Hexagonal FePd from first principles

The starting structure is that of Ir (P6_3/mmc), with Ir replaced by equal parts of Fe and Pd in one ordered arrangement.

How was it computed?
We optimised the atoms and lattice with plane-wave PBE in VASP, keeping the symmetry. For comparison we relaxed it with the machine-learned potential MACE-MPA-0.

Computing times, on virtual CPUs of a shared server
Method | k-points | One run
PBE (VASP) | 17×17×9 | 56 s on 1 CPU
MACE-MPA-0 | n/a | under 1 s on 1 CPU
One run is the wall time to compute the 2-atom cell from scratch, at fixed geometry with those k-points, plus any analysis of its bands, orbitals and charges, which differs between methods.

The density of states is a broadened average over interpolated bands, and can be 20% or more from the value at the Fermi level itself. The Fermi velocity is from interpolated bands, which at times puts it 10 to 20% too low. Bulk FePd was computed with parallel spins. At its relaxed geometry under PBE, the lower of two antiparallel starts ends about 25 meV per magnetic atom higher, and no other order was tried.

Where are the atoms?
data_FePd
_symmetry_space_group_name_H-M 'P-6m2'
_symmetry_Int_Tables_number 187
_cell_length_a 2.724
_cell_length_b 2.724
_cell_length_c 4.329
_cell_angle_alpha 90
_cell_angle_beta 90
_cell_angle_gamma 120
loop_
_atom_site_label
_atom_site_fract_x
_atom_site_fract_y
_atom_site_fract_z
Fe1 0.6667 0.3333 0.5
Pd1 0.3333 0.6667 0

What is known of its stability?
At 0 K, MACE-MPA-0 finds no imaginary vibration in a supercell of 64 atoms. In PBE it is unstable against its elements.

What does the calculation predict?
Property | PBE | MACE-MPA-0
Formation energy (eV/atom) | 0.026 | 0.003
Spin moment per atom (μB) | 1.61 | n/a
Volume per atom (Å³) | 13.90 | 14.10
Bulk modulus (GPa) | n/a | 166
Density of states at E_F (states/eV per atom) | 0.98 | n/a
Mean Fermi velocity (10⁵ m/s) | 3.2 | n/a

It has no band gap in PBE, and the states at the Fermi level are mainly Fe d and Pd d.

What has been measured?
A sample of this composition has been made, with a cell that fits Fm-3m (Tamura et al., 2018).